Relaxed structures: Ta6NbMo

In Ta6NbMo, one Mo atom in 4 was replaced by Cr or W. All runs used one cell of 32 atoms, in which the atoms and the lattice relaxed.

Ta6NbMo (Cmmm), relaxed in r2SCAN:
{"group": "Cmmm", "cell": {"a": 6.608, "b": 9.292, "c": 4.615}, "sites": [["Mo", "2b", 0, 0.5, 0], ["Nb", "2a", 0, 0, 0], ["Ta", "4e", 0.25, 0.25, 0], ["Ta", "4h", 0.2416, 0.5, 0.5], ["Ta", "4j", 0, 0.2461, 0.5]]}

Ta6NbMo (Cmmm), relaxed in HSE06:
{"group": "Cmmm", "cell": {"a": 6.596, "b": 9.292, "c": 4.622}, "sites": [["Mo", "2b", 0, 0.5, 0], ["Nb", "2a", 0, 0, 0], ["Ta", "4e", 0.25, 0.25, 0], ["Ta", "4h", 0.2398, 0.5, 0.5], ["Ta", "4j", 0, 0.2443, 0.5]]}

Ta6NbMo (Cmmm), relaxed in HISS:
{"group": "Cmmm", "cell": {"a": 6.587, "b": 9.25, "c": 4.651}, "sites": [["Mo", "2b", 0, 0.5, 0], ["Nb", "2a", 0, 0, 0], ["Ta", "4e", 0.25, 0.25, 0], ["Ta", "4h", 0.2377, 0.5, 0.5], ["Ta", "4j", 0, 0.2421, 0.5]]}

Cr substituting for Mo in Ta6NbMo (Cmmm), 1 in 4, relaxed in r2SCAN:
{"group": "Fmmm", "cell": {"a": 9.205, "b": 13.186, "c": 18.555}, "sites": [["Cr", "4a", 0, 0, 0], ["Mo", "4b", 0, 0, 0.5], ["Mo", "8c", 0, 0.25, 0.25], ["Nb", "8h", 0, 0.2492, 0], ["Nb", "8i", 0, 0, 0.2495], ["Ta", "16j", 0.25, 0.25, 0.1228], ["Ta", "16k", 0.25, 0.1291, 0.25], ["Ta", "16m", 0, 0.1234, 0.123], ["Ta", "16m", 0, 0.1254, 0.3753], ["Ta", "16n", 0.2496, 0, 0.1265], ["Ta", "16o", 0.2473, 0.1195, 0]]}

Cr substituting for Mo in Ta6NbMo (Cmmm), 1 in 4, relaxed in PBEsol:
{"group": "Fmmm", "cell": {"a": 9.144, "b": 13.079, "c": 18.412}, "sites": [["Cr", "4a", 0, 0, 0], ["Mo", "4b", 0, 0, 0.5], ["Mo", "8c", 0, 0.25, 0.25], ["Nb", "8h", 0, 0.249, 0], ["Nb", "8i", 0, 0, 0.2496], ["Ta", "16j", 0.25, 0.25, 0.1233], ["Ta", "16k", 0.25, 0.1285, 0.25], ["Ta", "16m", 0, 0.1235, 0.1232], ["Ta", "16m", 0, 0.1253, 0.3753], ["Ta", "16n", 0.2493, 0, 0.1259], ["Ta", "16o", 0.2475, 0.1203, 0]]}

Cr substituting for Mo in Ta6NbMo (Cmmm), 1 in 4, relaxed in HSE06:
{"group": "Fmmm", "cell": {"a": 9.222, "b": 13.189, "c": 18.522}, "sites": [["Cr", "4a", 0, 0, 0], ["Mo", "4b", 0, 0, 0.5], ["Mo", "8c", 0, 0.25, 0.25], ["Nb", "8h", 0, 0.25, 0], ["Nb", "8i", 0, 0, 0.2492], ["Ta", "16j", 0.25, 0.25, 0.122], ["Ta", "16k", 0.25, 0.1302, 0.25], ["Ta", "16m", 0, 0.1225, 0.1219], ["Ta", "16m", 0, 0.1258, 0.3754], ["Ta", "16n", 0.2491, 0, 0.3721], ["Ta", "16o", 0.2466, 0.118, 0]]}

Cr substituting for Mo in Ta6NbMo (Cmmm), 1 in 4, relaxed in HISS:
{"group": "Fmmm", "cell": {"a": 9.274, "b": 13.17, "c": 18.461}, "sites": [["Cr", "4a", 0, 0, 0], ["Mo", "4b", 0, 0, 0.5], ["Mo", "8c", 0, 0.25, 0.25], ["Nb", "8h", 0, 0.2493, 0.5], ["Nb", "8i", 0, 0, 0.249], ["Ta", "16j", 0.25, 0.25, 0.1208], ["Ta", "16k", 0.25, 0.1316, 0.25], ["Ta", "16m", 0, 0.1216, 0.1211], ["Ta", "16m", 0, 0.1261, 0.3752], ["Ta", "16n", 0.248, 0, 0.3706], ["Ta", "16o", 0.2464, 0.1159, 0]]}

W substituting for Mo in Ta6NbMo (Cmmm), 1 in 4, relaxed in r2SCAN:
{"group": "Fmmm", "cell": {"a": 9.234, "b": 13.206, "c": 18.595}, "sites": [["Mo", "4b", 0, 0, 0.5], ["Mo", "8c", 0, 0.25, 0.25], ["Nb", "8h", 0, 0.2489, 0], ["Nb", "8i", 0, 0, 0.25], ["Ta", "16j", 0.25, 0.25, 0.1231], ["Ta", "16k", 0.25, 0.1289, 0.25], ["Ta", "16m", 0, 0.125, 0.3749], ["Ta", "16m", 0, 0.1251, 0.1253], ["Ta", "16n", 0.2493, 0, 0.1264], ["Ta", "16o", 0.249, 0.1213, 0.5], ["W", "4a", 0, 0, 0]]}

W substituting for Mo in Ta6NbMo (Cmmm), 1 in 4, relaxed in PBEsol:
{"group": "Fmmm", "cell": {"a": 9.169, "b": 13.108, "c": 18.449}, "sites": [["Mo", "4b", 0, 0, 0.5], ["Mo", "8c", 0, 0.25, 0.25], ["Nb", "8h", 0, 0.2491, 0], ["Nb", "8i", 0, 0, 0.2501], ["Ta", "16j", 0.25, 0.25, 0.1236], ["Ta", "16k", 0.25, 0.1284, 0.25], ["Ta", "16m", 0, 0.125, 0.3749], ["Ta", "16m", 0, 0.1252, 0.1253], ["Ta", "16n", 0.2494, 0, 0.126], ["Ta", "16o", 0.2492, 0.1218, 0.5], ["W", "4a", 0, 0, 0]]}

W substituting for Mo in Ta6NbMo (Cmmm), 1 in 4, relaxed in HSE06:
{"group": "Fmmm", "cell": {"a": 9.246, "b": 13.196, "c": 18.58}, "sites": [["Mo", "4b", 0, 0, 0.5], ["Mo", "8c", 0, 0.25, 0.25], ["Nb", "8h", 0, 0.2484, 0], ["Nb", "8i", 0, 0, 0.25], ["Ta", "16j", 0.25, 0.25, 0.1222], ["Ta", "16k", 0.25, 0.1298, 0.25], ["Ta", "16m", 0, 0.125, 0.3747], ["Ta", "16m", 0, 0.1252, 0.1256], ["Ta", "16n", 0.2491, 0, 0.1271], ["Ta", "16o", 0.2484, 0.1206, 0.5], ["W", "4a", 0, 0, 0]]}

W substituting for Mo in Ta6NbMo (Cmmm), 1 in 4, relaxed in HISS:
{"group": "Fmmm", "cell": {"a": 9.305, "b": 13.159, "c": 18.517}, "sites": [["Mo", "4a", 0, 0, 0], ["Mo", "8c", 0, 0.25, 0.25], ["Nb", "8h", 0, 0.2482, 0.5], ["Nb", "8i", 0, 0, 0.2499], ["Ta", "16j", 0.25, 0.25, 0.1213], ["Ta", "16k", 0.25, 0.1306, 0.25], ["Ta", "16m", 0, 0.1247, 0.1251], ["Ta", "16m", 0, 0.1256, 0.374], ["Ta", "16n", 0.2486, 0, 0.372], ["Ta", "16o", 0.2485, 0.1199, 0], ["W", "4b", 0, 0, 0.5]]}
